Relaxed structures: Hf2TiS3Se3

The amount of P in Hf2TiS3Se3 was varied, by putting it in place of one S atom (site 2 of 3) in cells of 36 and 18 atoms. In each cell the atoms and the lattice relaxed.

Hf2TiS3Se3 (P3m1), relaxed in r2SCAN+rVV10 (VASP):
{"group": "P3m1", "cell": {"a": 3.628, "c": 17.977}, "sites": [["Hf", "1a", 0, 0, 0.006], ["Hf", "1a", 0, 0, 0.6673], ["S", "1b", "1/3", "2/3", 0.2514], ["S", "1b", "1/3", "2/3", 0.9263], ["S", "1c", "2/3", "1/3", 0.0858], ["Se", "1b", "1/3", "2/3", 0.5779], ["Se", "1c", "2/3", "1/3", 0.4071], ["Se", "1c", "2/3", "1/3", 0.7567], ["Ti", "1a", 0, 0, 0.3216]]}

P substituting for S (site 2 of 3) in Hf2TiS3Se3 (P3m1), 8.33% P, relaxed in PBE+D3(BJ) (VASP):
{"group": "P3m1", "cell": {"a": 7.172, "c": 17.34}, "sites": [["Hf", "1c", "2/3", "1/3", 0.0075], ["Hf", "1c", "2/3", "1/3", 0.6668], ["Hf", "3d", 0.1647, 0.3293, 0.0082], ["Hf", "3d", 0.1667, 0.3334, 0.6665], ["P", "1a", 0, 0, 0.0963], ["S", "1b", "1/3", "2/3", 0.2482], ["S", "1b", "1/3", "2/3", 0.9238], ["S", "3d", 0.3282, 0.1641, 0.2468], ["S", "3d", 0.3348, 0.1674, 0.9224], ["S", "3d", 0.5009, 0.0018, 0.0915], ["Se", "1a", 0, 0, 0.4114], ["Se", "1a", 0, 0, 0.7608], ["Se", "1b", "1/3", "2/3", 0.5712], ["Se", "3d", 0.0005, 0.5002, 0.7611], ["Se", "3d", 0.3337, 0.1668, 0.5716], ["Se", "3d", 0.5016, 0.0032, 0.41], ["Ti", "1c", "2/3", "1/3", 0.3162], ["Ti", "3d", 0.1674, 0.3347, 0.3213]]}

P substituting for S (site 2 of 3) in Hf2TiS3Se3 (P3m1), 16.7% P, spin-polarized, relaxed in PBE+D3(BJ) (VASP):
18
Lattice="1.7848 -3.0914 0 -3.5696 0 0 0 0 -34.8203" pbc="T T T"
S -1.785 -1.03 -33.499
Se 0 -2.061 -30.727
Hf 0 0 -29.076
Se -1.785 -1.03 -27.425
Se 0 -2.061 -24.61
Ti 0 0 -23.042
S -1.785 -1.03 -21.757
S 0 -2.061 -18.973
Hf 0 0 -17.508
S -1.785 -1.03 -16.037
Se 0 -2.061 -13.185
Hf 0 0 -11.535
Se -1.785 -1.03 -9.882
Se 0 -2.061 -7.077
Ti 0 0 -5.524
S -1.785 -1.03 -4.223
P 0 -2.061 -1.746
Hf 0 0 -0.146
